Crystal record: KMnC3N3 (Fm-3m)

KMnC3N3 was built from CsMnC3N3 (Fm-3m) by replacing Cs by K.

Method
PBEsol: plane-wave DFT (VASP), gave the structure
SevenNet-0: machine-learned potential, relaxed for itself

Computing times, on virtual CPUs of a shared Intel Xeon server
Method | k-points | One run
PBEsol (VASP) | 5×5×5 | not given
r2SCAN (Quantum ESPRESSO) | 5×5×5 | 7.7 min on 16 CPUs
MN15-L (VASP) | 5×5×5 | not given
SevenNet-0 | n/a | under 1 s on 1 CPU
One run is the wall time to compute the 16-atom cell from scratch, at fixed geometry with those k-points, plus any analysis of its bands, orbitals and charges, which differs between methods.

A machine-learned potential finds that this structure, once disturbed, distorts and gains at least 8 meV per atom. The formation energy's elemental references include diamond-cubic C and antiferromagnetic fcc Mn. The density of states is a broadened average over interpolated bands, and can be 20% or more from the value at the Fermi level itself. The spins were started parallel, and another order may lie lower.

Structure
Cubic, Fm-3m (No. 225), with a = 9.927 Å
C 24e (0, 0, 0.189)
N 24e (0, 0, 0.309)
Mn 4a (0, 0, 0), 4b (0, 0, 1/2)
K 8c (1/4, 1/4, 1/4)

Properties
Formation energy (eV/atom): PBEsol gives −0.147, SevenNet-0 gives −0.201
Spin moment per atom (μB): PBEsol gives 0.12
Volume per atom (Å³): PBEsol gives 15.28, SevenNet-0 gives 15.90
Density of states within 0.4 eV of E_F (states/eV per atom): PBEsol gives 0.23

It has no band gap in PBEsol, and the states at the Fermi level are mainly Mn d. The hybrid HSE06 in the program VASP has no result, as it failed a test of convergence. PBEsol+DMFT in the program w2dynamics has no result, as its self-consistent loop didn't settle.

Stability
At 0 K, SevenNet-0 finds it unstable, with imaginary vibration at the zone centre (down to 35i cm⁻¹).